Relaxed structures: CrFe2Ni9

In CrFe2Ni9, every Fe atom was replaced by Ru, Rh or Ir. Each began in the structure of CrFe2Ni9, and the atoms and the lattice relaxed within its symmetry.

CrFe2Ni9 (P4/mmm), spin-polarized, relaxed in r2SCAN:
{"group": "P4/mmm", "cell": {"a": 3.526, "c": 10.56}, "sites": [["Cr", "1a", 0, 0, 0], ["Fe", "2g", 0, 0, 0.3336], ["Ni", "1c", 0.5, 0.5, 0], ["Ni", "2e", 0, 0.5, 0.5], ["Ni", "2h", 0.5, 0.5, 0.3352], ["Ni", "4i", 0, 0.5, 0.1707]]}

CrFe2Ni9 (P4/mmm), spin-polarized, relaxed in HSE06:
{"group": "P4/mmm", "cell": {"a": 3.567, "c": 10.67}, "sites": [["Cr", "1a", 0, 0, 0], ["Fe", "2g", 0, 0, 0.3325], ["Ni", "1c", 0.5, 0.5, 0], ["Ni", "2e", 0, 0.5, 0.5], ["Ni", "2h", 0.5, 0.5, 0.3368], ["Ni", "4i", 0, 0.5, 0.172]]}

CrRu2Ni9 (P4/mmm), spin-polarized, relaxed in r2SCAN:
{"group": "P4/mmm", "cell": {"a": 3.586, "c": 10.735}, "sites": [["Cr", "1a", 0, 0, 0], ["Ni", "1c", 0.5, 0.5, 0], ["Ni", "2e", 0, 0.5, 0.5], ["Ni", "2h", 0.5, 0.5, 0.3339], ["Ni", "4i", 0, 0.5, 0.1662], ["Ru", "2g", 0, 0, 0.3303]]}

CrRu2Ni9 (P4/mmm), spin-polarized, relaxed in PBEsol:
{"group": "P4/mmm", "cell": {"a": 3.53, "c": 10.604}, "sites": [["Cr", "1a", 0, 0, 0], ["Ni", "1c", 0.5, 0.5, 0], ["Ni", "2e", 0, 0.5, 0.5], ["Ni", "2h", 0.5, 0.5, 0.3302], ["Ni", "4i", 0, 0.5, 0.1629], ["Ru", "2g", 0, 0, 0.3329]]}

CrRu2Ni9 (P4/mmm), spin-polarized, relaxed in HSE06:
{"group": "P4/mmm", "cell": {"a": 3.625, "c": 10.883}, "sites": [["Cr", "1a", 0, 0, 0], ["Ni", "1c", 0.5, 0.5, 0], ["Ni", "2e", 0, 0.5, 0.5], ["Ni", "2h", 0.5, 0.5, 0.3363], ["Ni", "4i", 0, 0.5, 0.1689], ["Ru", "2g", 0, 0, 0.3297]]}

CrRh2Ni9 (P4/mmm), spin-polarized, relaxed in r2SCAN:
{"group": "P4/mmm", "cell": {"a": 3.571, "c": 10.735}, "sites": [["Cr", "1a", 0, 0, 0], ["Ni", "1c", 0.5, 0.5, 0], ["Ni", "2e", 0, 0.5, 0.5], ["Ni", "2h", 0.5, 0.5, 0.3325], ["Ni", "4i", 0, 0.5, 0.1649], ["Rh", "2g", 0, 0, 0.3323]]}

CrIr2Ni9 (P4/mmm), spin-polarized, relaxed in PBEsol:
{"group": "P4/mmm", "cell": {"a": 3.546, "c": 10.619}, "sites": [["Cr", "1a", 0, 0, 0], ["Ir", "2g", 0, 0, 0.333], ["Ni", "1c", 0.5, 0.5, 0], ["Ni", "2e", 0, 0.5, 0.5], ["Ni", "2h", 0.5, 0.5, 0.3287], ["Ni", "4i", 0, 0.5, 0.161]]}

CrIr2Ni9 (P4/mmm), spin-polarized, relaxed in HSE06 (doubtful):
{"group": "P4/mmm", "cell": {"a": 3.648, "c": 10.797}, "sites": [["Cr", "1a", 0, 0, 0], ["Ir", "2g", 0, 0, 0.3325], ["Ni", "1c", 0.5, 0.5, 0], ["Ni", "2e", 0, 0.5, 0.5], ["Ni", "2h", 0.5, 0.5, 0.3361], ["Ni", "4i", 0, 0.5, 0.169]]}

CrIr2Ni9 (P4/mmm), held on the lattice of CrFe2Ni9, spin-polarized, relaxed in r2SCAN:
{"group": "P4/mmm", "cell": {"a": 3.526, "c": 10.56}, "sites": [["Cr", "1a", 0, 0, 0], ["Ir", "2g", 0, 0, 0.3308], ["Ni", "1c", 0.5, 0.5, 0], ["Ni", "2e", 0, 0.5, 0.5], ["Ni", "2h", 0.5, 0.5, 0.332], ["Ni", "4i", 0, 0.5, 0.1633]]}

CrIr2Ni9 (P4/mmm), held on the lattice of CrFe2Ni9, spin-polarized, relaxed in PBEsol:
{"group": "P4/mmm", "cell": {"a": 3.486, "c": 10.49}, "sites": [["Cr", "1a", 0, 0, 0], ["Ir", "2g", 0, 0, 0.3326], ["Ni", "1c", 0.5, 0.5, 0], ["Ni", "2e", 0, 0.5, 0.5], ["Ni", "2h", 0.5, 0.5, 0.3281], ["Ni", "4i", 0, 0.5, 0.16]]}

CrIr2Ni9 (P4/mmm), held on the lattice of CrFe2Ni9, spin-polarized, relaxed in HSE06 (doubtful):
{"group": "P4/mmm", "cell": {"a": 3.567, "c": 10.67}, "sites": [["Cr", "1a", 0, 0, 0], ["Ir", "2g", 0, 0, 0.332], ["Ni", "1c", 0.5, 0.5, 0], ["Ni", "2e", 0, 0.5, 0.5], ["Ni", "2h", 0.5, 0.5, 0.3346], ["Ni", "4i", 0, 0.5, 0.1671]]}
